CrFe3 (P-6m2)

This crystal was modelled from MnFe3 (R-3m; itself made from Fe by substitution) by replacing Mn by Cr, then relaxing it anew from a structure of space group P-6m2.

Method
The geometry is from PBEsol (Quantum ESPRESSO, 40 Ry cutoff) under symmetry constraints. Values from the machine-learned potential PET-OMat-S follow a separate relaxation.

Computing times, on virtual CPUs of a shared Intel Xeon server
Method | k-points | One run
PBEsol (Quantum ESPRESSO) | 18×18×5 | 68 s on 2 CPUs
r2SCAN (GPAW) | 18×18×5 | not given
PET-OMat-S | n/a | under 1 s on 1 CPU
One run is the wall time to compute the 4-atom cell from scratch, at fixed geometry with those k-points, plus any analysis of its bands, orbitals and charges, which differs between methods.

The properties listed below are for a state with no moment on Cr or Fe. The Fermi velocity is from interpolated bands, which at times puts it 10 to 20% too low. The density of states is a broadened average over interpolated bands, and can be 20% or more from the value at the Fermi level itself.

Structure
The crystal is hexagonal (P-6m2). Its primitive cell in POSCAR format:
CrFe3
1.0
2.4462 0 0
-1.2231 2.1185 0
0 0 7.8513
Cr Fe
1 3
Direct
0.6667 0.3333 0
0.6667 0.3333 0.5
0.3333 0.6667 0.2568
0.3333 0.6667 0.7432

Properties
Property | Method and value
Formation energy (eV/atom) | PBEsol gives 0.070, PET-OMat-S gives 0.119
Volume per atom (Å³) | PBEsol gives 10.17, PET-OMat-S gives 10.58
Bulk modulus (GPa) | PET-OMat-S gives 182
Density of states at E_F (states/eV per atom) | PBEsol gives 1.31
Highest phonon at Γ (cm⁻¹) | PET-OMat-S gives 273
Mean Fermi velocity (10⁵ m/s) | PBEsol gives 2.7

It has no band gap in PBEsol, and the states at the Fermi level are mainly Fe d and Cr d. The force field MEAM disagrees on the volume per atom, giving 11.81 Å³.

Stability
At 0 K, PBEsol in the program GPAW finds no imaginary vibration at the zone centre. In PBEsol another structure, of space group P4/mmm, lies 12 meV/atom lower.